Relaxed structures: Ga2NAs

A uniaxial stress strained Ga2NAs along [1-100]. Positive strain is tensile. Indices refer to the conventional cell of the ordered crystal (R3m). The atoms and the rest of the lattice relaxed, so that the only stress is the imposed one.

Ga2NAs (R3m), -0.75% uniaxial strain along [1-100], relaxed in PBE (VASP):
{"group": "Cm", "cell": {"a": 6.249, "b": 3.646, "c": 6.439, "beta": 108.68}, "sites": [["As", "2a", 0.1222, 0.5, 0.8681], ["Ga", "2a", 0.0173, 0, 0.0498], ["Ga", "2a", 0.4861, 0, 0.4598], ["N", "2a", 0.1244, 0, 0.3723]]}

Ga2NAs (R3m), +0.75% uniaxial strain along [1-100], relaxed in PBE (VASP):
{"group": "Cm", "cell": {"a": 6.344, "b": 3.625, "c": 6.449, "beta": 109.32}, "sites": [["As", "2a", 0.1234, 0.5, 0.8688], ["Ga", "2a", 0.0156, 0, 0.0492], ["Ga", "2a", 0.4873, 0, 0.4597], ["N", "2a", 0.1238, 0, 0.3723]]}

Ga2NAs (R3m), +1.5% uniaxial strain along [1-100], relaxed in PBE (VASP):
{"group": "Cm", "cell": {"a": 6.391, "b": 3.613, "c": 6.454, "beta": 109.62}, "sites": [["As", "2a", 0.124, 0.5, 0.8691], ["Ga", "2a", 0.0147, 0, 0.0489], ["Ga", "2a", 0.4881, 0, 0.4597], ["N", "2a", 0.1233, 0, 0.3722]]}

Ga2NAs (R3m), +1.5% uniaxial strain along [1-100], other dimensions held, relaxed in PBE (VASP):
{"group": "Cm", "cell": {"a": 6.391, "b": 3.635, "c": 6.455, "beta": 109.27}, "sites": [["As", "2a", 0.1244, 0.5, 0.8695], ["Ga", "2a", 0.0153, 0, 0.0488], ["Ga", "2a", 0.4874, 0, 0.4598], ["N", "2a", 0.1229, 0, 0.3719]]}
